MnNbAs2 (P-3m1)

The starting structure is that of CrSb (P6_3/mmc), with Sb replaced by As and Cr replaced by equal parts of Nb and Mn in one ordered arrangement.

Quantum ESPRESSO relaxed the cell in PBEsol, with GBRV 1.5 ultrasoft PBEsol pseudopotentials, cutoffs of 40 Ry for the orbitals and 320 Ry for the density, and Gaussian smearing of 0.1 eV. A copy was also relaxed with the machine-learned potential MACE-MPA-0.

Computing times, on virtual CPUs of a shared server
Method | k-points | One run
PBEsol (Quantum ESPRESSO) | 12×12×6 | 1.7 min on 4 CPUs
MACE-MPA-0 | n/a | under 1 s on 1 CPU
One run is the wall time to compute the 4-atom cell from scratch, at fixed geometry with those k-points, plus any analysis of its bands, orbitals and charges, which differs between methods.

The density of states is a broadened average over interpolated bands, and can be 20% or more from the value at the Fermi level itself. The formation energy's elemental references include antiferromagnetic fcc Mn. The Fermi velocity is from interpolated bands, which at times puts it 10 to 20% too low. Bulk MnNbAs2 was computed with parallel spins. At its relaxed geometry under PBEsol, the lower of two antiparallel starts ends about 55 meV per magnetic atom higher, and no other order was tried.

The crystal is trigonal (P-3m1). Its primitive cell in fractional coordinates:
a, b, c = 3.421, 3.421, 6.262 Å; α, β, γ = 90°, 90°, 120°
Mn 0 0 0
As 0.6667 0.3333 0.2254
As 0.3333 0.6667 0.7746
Nb 0 0 0.5

Property | PBEsol | MACE-MPA-0
Formation energy (eV/atom) | −0.448 | −0.414
Spin moment per atom (μB) | 0.54 | n/a
Volume per atom (Å³) | 15.87 | 16.95
Bulk modulus (GPa) | n/a | 81
Density of states at E_F (states/eV per atom) | 0.62 | n/a
Mean Fermi velocity (10⁵ m/s) | 3.0 | n/a

It has no band gap in PBEsol, and the states at the Fermi level are mainly Mn d and Nb d.

At 0 K, MACE-MPA-0 finds it unstable, with imaginary vibration in a supercell of 32 atoms (down to 51i cm⁻¹).